Relaxed structures: NaAlGe

One point defect at a time was put into NaAlGe: Na vacancy; Ge-on-Al antisite; Ge vacancy. The perfect cell has 24 atoms. Its lattice was held, and the atoms relaxed.

A neutral Na vacancy in NaAlGe (P4/nmm), 24-atom cell, relaxed in PBE (GPAW):
{"group": "I4mm", "cell": {"a": 8.385, "c": 14.889}, "sites": [["Al", "8d", 0, 0.246, 0.9999], ["Al", "8d", 0, 0.2488, 0.4977], ["Ge", "2a", 0, 0, 0.1115], ["Ge", "2a", 0, 0, 0.6077], ["Ge", "4b", 0, 0.5, 0.1067], ["Ge", "8c", 0.2498, 0.2498, 0.8909], ["Na", "2a", 0, 0, 0.8172], ["Na", "4b", 0, 0.5, 0.3191], ["Na", "8c", 0.2416, 0.2416, 0.1845]]}

A neutral Ge-on-Al antisite in NaAlGe (P4/nmm), 24-atom cell, relaxed in PBE (GPAW):
{"group": "I-4m2", "cell": {"a": 8.385, "c": 14.889}, "sites": [["Al", "2a", 0, 0, 0], ["Al", "4f", 0, 0.5, 0.5025], ["Al", "8g", 0.2473, 0.2473, 0], ["Ge", "2b", 0, 0, 0.5], ["Ge", "8i", 0, 0.249, 0.8907], ["Ge", "8i", 0, 0.2568, 0.3928], ["Na", "8i", 0, 0.248, 0.6789], ["Na", "8i", 0, 0.2481, 0.1811]]}

A neutral Ge vacancy in NaAlGe (P4/nmm), 24-atom cell, relaxed in PBE (GPAW):
{"group": "I4mm", "cell": {"a": 8.385, "c": 14.889}, "sites": [["Al", "8d", 0, 0.2411, 0.002], ["Al", "8d", 0, 0.252, 0.4997], ["Ge", "2a", 0, 0, 0.6063], ["Ge", "4b", 0, 0.5, 0.1092], ["Ge", "8c", 0.2492, 0.2492, 0.3908], ["Na", "2a", 0, 0, 0.3237], ["Na", "2a", 0, 0, 0.8186], ["Na", "4b", 0, 0.5, 0.3214], ["Na", "8c", 0.2478, 0.2478, 0.6781]]}
